Relaxed structures: CsI3

The amount of Ba in CsI3 was varied, by putting it in place of one Cs atom in cells of 32 and 16 atoms. In each cell the atoms and the lattice relaxed.

CsI3 (Pnma), relaxed in revPBE+D3 (SIESTA):
{"group": "Pnma", "cell": {"a": 11.299, "b": 7.027, "c": 10.15}, "sites": [["Cs", "4c", 0.176, 0.75, 0.5333], ["I", "4c", 0.0737, 0.25, 0.7615], ["I", "4c", 0.1188, 0.75, 0.0441], ["I", "4c", 0.1654, 0.25, 0.3554]]}

Ba substituting for Cs in CsI3 (Pnma), 12.5% Ba, relaxed in PBE (GPAW):
32
Lattice="-0.0257 7.1701 10.2913 -0.0257 -7.1701 10.2913 11.3516 -7.1701 -0.0261" pbc="T T T"
I 7.396 -5.378 1.319
I 4.999 -1.688 2.607
I 7.189 -1.64 4.484
Cs 9.215 -5.378 4.82
Cs 2.115 -1.935 5.328
I 3.875 -5.378 6.08
I 9.55 -9.248 6.417
I 0.583 -5.378 7.745
I 6.739 -5.378 7.889
I 0.646 1.793 7.897
I 3.804 -1.636 8.902
I 9.691 -12.548 9.613
Cs 7.701 -8.849 9.905
Cs 7.701 -1.906 9.905
I 10.068 -5.378 10.028
Cs 3.69 -5.378 10.334
I 1.486 -1.896 10.828
I 1.486 5.482 10.828
Cs 3.432 1.793 10.861
I 7.894 -5.378 12.147
I 10.586 -9.265 12.627
I 10.586 -1.491 12.627
I 4.973 -1.897 12.898
I 1.018 1.793 13.908
I 1.82 -5.378 14.011
I 7.163 -1.945 14.775
Ba 9.31 -5.378 15.405
Cs 2.09 -1.65 15.62
I 4.175 -5.378 15.833
I 9.524 -8.678 16.709
I 6.494 -5.378 17.648
I 3.779 -1.949 19.194

Ba substituting for Cs in CsI3 (Pnma), 12.5% Ba, relaxed in revPBE+D3 (SIESTA):
32
Lattice="-0.015 6.9919 9.9274 -0.015 -6.9919 9.9274 11.3817 -6.9919 -0.0133" pbc="T T T"
I 7.55 -5.244 1.49
I 4.939 -1.571 2.534
I 7.091 -1.608 4.492
Cs 9.414 -5.244 4.751
Cs 2.06 -1.883 5.159
I 4.177 -5.244 5.31
I 9.603 -9.03 6.345
I 9.603 -1.458 6.345
I 0.71 -5.244 7.445
I 6.829 -5.244 7.492
I 0.928 1.748 7.628
I 3.804 -1.528 8.491
I 9.959 -12.236 9.484
Cs 7.692 -8.676 9.533
Cs 7.692 -1.812 9.533
I 10.209 -5.244 9.633
Cs 3.809 -5.244 9.954
I 1.35 -1.802 10.357
I 1.35 5.298 10.357
Cs 3.612 1.748 10.77
I 7.812 -5.244 11.672
I 10.486 -8.981 12.217
I 10.486 -1.506 12.217
I 4.924 -1.925 12.461
I 1.911 -5.244 13.323
I 0.775 1.748 13.253
I 7.076 -1.888 14.419
Ba 9.188 -5.244 14.836
Cs 2.045 -1.613 15.086
I 4.265 -5.244 15.226
I 6.489 -5.244 17.229
I 3.789 -1.968 18.419

Ba substituting for Cs in CsI3 (Pnma), 25% Ba, spin-polarized, relaxed in PBE (GPAW):
16
Lattice="0 6.7173 0 0.234 0 10.5292 11.8563 0 0.2537" pbc="T T T"
I 1.431 5.038 0.755
Cs 3.897 1.679 1.25
I 8.111 1.679 1.868
I 10.836 5.038 2.53
I 5.445 5.038 2.791
I 1.319 1.679 4.13
I 7.624 5.038 4.687
Ba 9.792 1.679 4.974
I 4.729 1.679 5.827
Cs 2.654 5.038 5.917
I 10.048 5.038 6.512
I 0.352 1.679 7.558
I 7.481 1.679 7.635
I 4.211 5.038 9.592
Cs 8.238 5.038 10.067
I 10.554 1.679 10.17

Ba substituting for Cs in CsI3 (Pnma), 25% Ba, spin-polarized, relaxed in revPBE+D3 (SIESTA):
16
Lattice="0 6.9136 0 0.1326 0 9.9298 11.2761 0 0.138" pbc="T T T"
Cs 3.631 1.728 0.545
I 1.329 5.185 0.456
I 7.674 1.728 1.947
I 10.333 5.185 2.425
I 4.991 5.185 2.531
I 1.083 1.728 3.428
I 7.041 5.185 4.575
Ba 9.288 1.728 5.003
I 4.423 1.728 5.172
Cs 2.205 5.185 5.16
I 9.626 5.185 6.392
I 0.787 1.728 7.438
I 6.896 1.728 7.496
I 3.957 5.185 8.526
Cs 7.826 5.185 9.619
I 10.18 1.728 9.83
